Hexagonal Zr2CSe from first principles

This crystal was modelled from Zr2CS (P63/mmc) by replacing S by Se.

Structure relaxed by r2SCAN in the program VASP. Relaxed separately: PBEsol (GPAW) and the machine-learned potential MACE-MPA-0.

Computing times, on virtual CPUs of a shared Intel Xeon server
Method | k-points | One run
r2SCAN (VASP) | 13×13×3 | not given
r2SCAN (GPAW) | 13×13×3 | 2.6 min on 8 CPUs
PBEsol (GPAW) | 13×13×3 | 3.1 min on 2 CPUs
rSCAN (GPAW) | 13×13×3 | 3.2 min on 4 CPUs
MACE-MPA-0 | n/a | under 1 s on 1 CPU
One run is the wall time to compute the 8-atom cell from scratch, at fixed geometry with those k-points, plus any analysis of its bands, orbitals and charges, which differs between methods.

The formation energy's elemental references include diamond-cubic C. The density of states is a broadened average over interpolated bands, and can be 20% or more from the value at the Fermi level itself. The k-mesh alone can make changes of about 3% in the density of states, so its trend here is hardly resolved.

The crystal is hexagonal (P63/mmc). Its primitive cell in POSCAR format:
Zr2CSe
1.0
3.4815 0 0
-1.7408 3.0151 0
0 0 12.5833
C Se Zr
2 2 4
Direct
0 0 0.5
0 0 0
0.6667 0.3333 0.25
0.3333 0.6667 0.75
0.3333 0.6667 0.4045
0.6667 0.3333 0.9045
0.6667 0.3333 0.5955
0.3333 0.6667 0.0955

Property | r2SCAN | PBEsol | MACE-MPA-0
Formation energy (eV/atom) | −1.429 | −1.341 | −1.201
Volume per atom (Å³) | 16.51 | 15.93 | 16.64
Bulk modulus (GPa) | n/a | n/a | 151
Density of states within 0.4 eV of E_F (states/eV per atom) | 0.23 | 0.23 | n/a

It has no band gap in r2SCAN, and the states at the Fermi level are mainly Zr d.

The measured lattice constant a is 3.46 Å at 303 K (Wang et al., 2021; one of 2 reports), while r2SCAN gives 3.482 Å. The measured lattice constant c is 12.5145 Å at 303 K (Wang et al., 2021; one of 2 reports), while r2SCAN gives 12.583 Å.

At 0 K, MACE-MPA-0 finds no imaginary vibration in a supercell of 32 atoms.